Relaxed structures: NbMoSe2Te2

One point defect at a time was put into NbMoSe2Te2: Te-on-Se antisite; Nb vacancy; Mo vacancy. The perfect cell has 24 atoms. Its lattice was held, and the atoms relaxed.

NbMoSe2Te2 (P-6m2), relaxed in rev-vdW-DF2 (Quantum ESPRESSO):
{"group": "P-6m2", "cell": {"a": 3.502, "c": 13.31}, "sites": [["Mo", "1a", 0, 0, 0], ["Nb", "1d", "1/3", "2/3", 0.5], ["Se", "2g", 0, 0, 0.3752], ["Te", "2h", "1/3", "2/3", 0.1379]]}

A neutral Te-on-Se antisite in NbMoSe2Te2 (P-6m2), 24-atom cell, relaxed in rev-vdW-DF2 (Quantum ESPRESSO):
{"group": "P3m1", "cell": {"a": 7.005, "c": 13.31}, "sites": [["Mo", "1a", 0, 0, 0.0006], ["Mo", "3d", 0.5001, 0.0003, 0.0014], ["Nb", "1c", "2/3", "1/3", 0.4974], ["Nb", "3d", 0.1754, 0.3508, 0.4967], ["Se", "1a", 0, 0, 0.3804], ["Se", "3d", 0.5007, 0.0015, 0.6236], ["Se", "3d", 0.5018, 0.0036, 0.3707], ["Te", "1a", 0, 0, 0.6345], ["Te", "1c", "2/3", "1/3", 0.1388], ["Te", "1c", "2/3", "1/3", 0.8633], ["Te", "3d", 0.1662, 0.3325, 0.1389], ["Te", "3d", 0.1671, 0.3341, 0.8637]]}

A neutral Nb vacancy in NbMoSe2Te2 (P-6m2), 24-atom cell, relaxed in rev-vdW-DF2 (Quantum ESPRESSO):
{"group": "P-6m2", "cell": {"a": 7.005, "c": 13.31}, "sites": [["Mo", "1c", "1/3", "2/3", 0], ["Mo", "3j", 0.3336, 0.1668, 0], ["Nb", "3k", 0.5078, 0.0157, 0.5], ["Se", "2h", "1/3", "2/3", 0.3791], ["Se", "6n", 0.3444, 0.1722, 0.374], ["Te", "2g", 0, 0, 0.1376], ["Te", "6n", 0.0006, 0.5003, 0.1379]]}

A neutral Mo vacancy in NbMoSe2Te2 (P-6m2), 24-atom cell, relaxed in rev-vdW-DF2 (Quantum ESPRESSO):
{"group": "P-6m2", "cell": {"a": 7.005, "c": 13.31}, "sites": [["Mo", "3j", 0.1735, 0.347, 0], ["Nb", "1d", "1/3", "2/3", 0.5], ["Nb", "3k", 0.3331, 0.1666, 0.5], ["Se", "2i", "2/3", "1/3", 0.3757], ["Se", "6n", 0.1666, 0.3333, 0.375], ["Te", "2h", "1/3", "2/3", 0.143], ["Te", "6n", 0.3413, 0.1707, 0.1339]]}
